Crystal record: K18As2PSb3 (P-62m)

This crystal was modelled from Rb6AsSb (P-6m2; itself made from Rb3As by substitution) by replacing Rb by Na, then replacing 33.3% of the As by P in an ordered pattern, then replacing Na by K.

How was it computed?
VASP relaxed the cell in PBEsol, with PBE PAW potentials (P, K_sv, As, Sb), a 450 eV cutoff, Gaussian smearing of 0.1 eV. That geometry also served for the hybrid HSE06@PBE (GPAW). A copy was also relaxed with the machine-learned potential PET-OMat-S.

Computing times, on virtual CPUs of a shared server
Method | k-points | One run
PBEsol (VASP) | 4×4×3 | not given
HSE06@PBE (GPAW) | 2×2×2 | 5.2 min on 8 CPUs
PET-OMat-S | n/a | under 1 s on 1 CPU
One run is the wall time to compute the 24-atom cell from scratch, at fixed geometry with those k-points, plus any analysis of its bands, orbitals and charges, which differs between methods.

The formation energy's elemental references include orthorhombic P.

Where are the atoms?
data_K18As2PSb3
_symmetry_space_group_name_H-M 'P-62m'
_symmetry_Int_Tables_number 189
_cell_length_a 10.187
_cell_length_b 10.187
_cell_length_c 10.408
_cell_angle_alpha 90
_cell_angle_beta 90
_cell_angle_gamma 120
loop_
_atom_site_label
_atom_site_fract_x
_atom_site_fract_y
_atom_site_fract_z
P1 0 0 0
As1 0.3333 0.6667 0
K1 0 0 0.3202
K2 0.3333 0.6667 0.3251
K3 0 0.665 0.1635
K4 0 0.3323 0.5
K5 0 0.3277 0
Sb1 0 0.6662 0.5

What does the calculation predict?
Property | Method and value
Band gap (eV) | PBEsol gives 0.25, HSE06@PBE gives 0.85
Formation energy (eV/atom) | PBEsol gives −0.339, PET-OMat-S gives −0.344
Volume per atom (Å³) | PBEsol gives 38.97, PET-OMat-S gives 41.18

What is known of its stability?
At 0 K, PET-OMat-S finds a vibration that is very soft or unstable.